Relaxed structures: YMn2Ge2C

In YMn2Ge2C, the spins of the Mn atoms were started parallel, alternating in sign from one plane of Mn to the next, or absent. Indices refer to the conventional cell of the ordered crystal (P4/mmm). The atoms, the lattice and the sizes of the moments relaxed in each state.

YMn2Ge2C (P4/mmm), spins ferromagnetic, unstable to distortion according to a learned potential, relaxed in PBE (GPAW):
{"group": "P4/mmm", "cell": {"a": 3.924, "c": 5.452}, "sites": [["C", "1b", 0, 0, 0.5], ["Ge", "2h", 0.5, 0.5, 0.2255], ["Mn", "2e", 0, 0.5, 0.5], ["Y", "1a", 0, 0, 0]]}

YMn2Ge2C (P4/mmm), spins alternating (001) planes, relaxed in PBE (GPAW):
{"group": "P4/mmm", "cell": {"a": 3.924, "c": 5.45}, "sites": [["C", "1b", 0, 0, 0.5], ["Ge", "2h", 0.5, 0.5, 0.2257], ["Mn", "2e", 0, 0.5, 0.5], ["Y", "1a", 0, 0, 0]]}

YMn2Ge2C (started in P4/mmm), spins alternating (110) planes, relaxed in PBE (GPAW):
{"group": "Cmmm", "cell": {"a": 5.517, "b": 5.629, "c": 5.439}, "sites": [["C", "2d", 0, 0, 0.5], ["Ge", "4l", 0, 0.5, 0.2263], ["Mn", "4f", 0.25, 0.25, 0.5], ["Y", "2a", 0, 0, 0]]}

YMn2Ge2C (P4/mmm), no spin, relaxed in PBE (GPAW):
{"group": "P4/mmm", "cell": {"a": 3.933, "c": 5.406}, "sites": [["C", "1b", 0, 0, 0.5], ["Ge", "2h", 0.5, 0.5, 0.2287], ["Mn", "2e", 0, 0.5, 0.5], ["Y", "1a", 0, 0, 0]]}
